Magnetic moments of GdNi4B (P6/mmm)

The starting structure is Materials Project mp-1102948.

Method
VASP relaxed the atoms and the lattice in PBE+U, with PBE PAW potentials (B, Ni_pv, Gd), a 520 eV cutoff, Gaussian smearing of 0.1 eV, U = 6 eV on Gd f and 6×6×4 k-points along the computed cell's own vectors. The spins are collinear and spin–orbit coupling is left out, so no moment has an orbital part. An atom's moment is the part within a sphere round it, so the atoms' moments needn't add up to the cell's. In a test, a search of spin orders like the one below ended with antiparallel spins for three in four known antiferromagnets, and with parallel ones for seven in eight ferromagnets.

Computing times, on virtual CPUs of a shared server
Method | k-points | Work | Runs | Total CPU time
PBE+U (VASP) | 6×6×4 | 1 cell of 12 atoms, relaxed | 14 | 20 h
A total includes any relaxation, mostly from another method's geometry, and further runs for band edges, spin states, other properties or references, whose cells and meshes can differ.

The PBE+U formation energy is against the pure elements, each relaxed by the same method, and has no fitted corrections. In a test on known compounds, such values lay typically 0.05 eV per atom from measured enthalpies, and over 0.18 in one case of ten. It doesn't show whether the crystal is stable against other compounds.

Structure
The crystal is hexagonal (P6/mmm). Its 12-atom cell in JSON:
{"lattice_angstrom": [[5.0004, 0.0, 0.0], [-2.5002, 4.3304, 0.0], [0.0, 0.0, 6.9577]], "species": ["B", "B", "Ni", "Ni", "Ni", "Ni", "Ni", "Ni", "Ni", "Ni", "Gd", "Gd"], "fractional": [[0.3333, 0.6667, 0.5], [0.6667, 0.3333, 0.5], [0.3333, 0.6667, 0.0], [0.6667, 0.3333, 0.0], [0.5, 0.0, 0.7074], [0.0, 0.5, 0.7074], [0.5, 0.5, 0.7074], [0.5, 0.0, 0.2926], [0.0, 0.5, 0.2926], [0.5, 0.5, 0.2926], [0.0, 0.0, 0.0], [0.0, 0.0, 0.5]]}

Spin moments in μB, in the same order of atoms:
PBE+U: −0.01 −0.01 −0.09 −0.09 −0.03 −0.03 −0.03 −0.03 −0.03 −0.03 6.91 6.90

Results
Net spin moment of the 12-atom cell: PBE+U gives 14.06 μB
Formation energy: PBE+U gives −0.455 eV/atom
Volume: PBE+U gives 12.56 Å³ per atom

In PBE+U the state given has parallel spins, and no gap or one of under 0.1 eV. Its spins started with sizes of 1.5 μB on Ni and 7 μB on Gd. The crystal was first relaxed from a start with the spin of Gd opposed to those of the 3d metals, and two other patterns of signs were then tried at that geometry. The first state is the one given. The nearest other had antiparallel spins that cancel, and lay 6 meV per atom of Gd above it. So small a difference leaves the true order open. The relaxation kept the symmetry of the atoms and their starting spins. Any distortions of under 0.02 Å were then averaged out.